Monoclinic Zr3NbPd8 from first principles

This crystal was built from TaPd2 (Immm) by replacing 25% of the Ta by Nb in an ordered pattern, then replacing Ta by V, then replacing V by Zr.

The DFT code relaxed the cell in PBEsol, with the DFT code's soft PAW datasets, plane waves to 420 eV, Gaussian smearing of 0.1 eV. A copy was also relaxed with the hybrid HSE06 and the machine-learned potential PET-MAD-S 1.6.

Computing times, on virtual CPUs of a shared AMD EPYC server
Method | k-points | One run
PBEsol | 7×5×5 | 70 s on 1 CPU
r2SCAN | 7×5×5 | 62 s on 1 CPU
HSE06 | 7×5×5 | 74 s on 8 CPUs
PET-MAD-S 1.6 | n/a | under 1 s on 1 CPU
PBEsol+DMFT (w2dynamics) | 8×6×6 | not given
One run is the wall time to compute the 12-atom cell from scratch, at fixed geometry with those k-points, plus any analysis of its bands, orbitals and charges, which differs between methods. DMFT's k-points and times are for primitive cells, which can have fewer atoms, and one run covers its bands and all the iterations of its loop.

The cell's proportions changed by 40% as it relaxed. The relaxed crystal lies within 0.1 Å of the higher symmetry Immm. In a test of crystals so near a higher symmetry, about one in twenty had stopped over 1 meV per atom short of its minimum. PBEsol: This metal's shear constants change too much with the k-mesh or smearing to give. HSE06 tends to make a metal's bands too wide and its moments too large, so a GGA is often nearer to measurement. The density of states is a broadened average over interpolated bands, and can be 20% or more from the value at the Fermi level itself.

Property | Method and value
Formation energy (eV/atom) | PBEsol gives −0.684, HSE06 gives −0.847, PET-MAD-S 1.6 gives −0.694
Volume per atom (Å³) | PBEsol gives 16.45, HSE06 gives 16.76, PET-MAD-S 1.6 gives 16.82
Bulk modulus (GPa) | PET-MAD-S 1.6 gives 151
Density of states within 0.4 eV of E_F (states/eV per atom) | PBEsol gives 0.53, HSE06 gives 0.38
Highest phonon at Γ (cm⁻¹) | PBEsol gives 205, PET-MAD-S 1.6 gives 216

It has no band gap in PBEsol. It has none in HSE06 either. Dynamical mean-field theory (PBEsol+DMFT in w2dynamics; U = 3 eV and J = 0.48 eV on Nb d) describes the paramagnet at 600 K. Such results depend on U and J. The paramagnet is a Fermi liquid. It has a mass enhancement of 1.0 and no large unscreened d moment.

At 0 K, PBEsol finds it unstable, with imaginary vibration at the zone centre (down to 25i cm⁻¹), though r2SCAN in a DFT program finds no imaginary vibration at the zone centre.

The crystal is monoclinic, C2/m (No. 12), with a = 10.738 Å, b = 8.541 Å, c = 4.802 Å, β = 116.3°. Its sites are Pd 8j (0.2440, 0.162, 0.244), 4g (0, 0.335, 0), 4h (0, 0.162, 1/2); Nb 2a (0, 0, 0); Zr 4i (0.2499, 0, 0.750), 2d (0, 1/2, 1/2).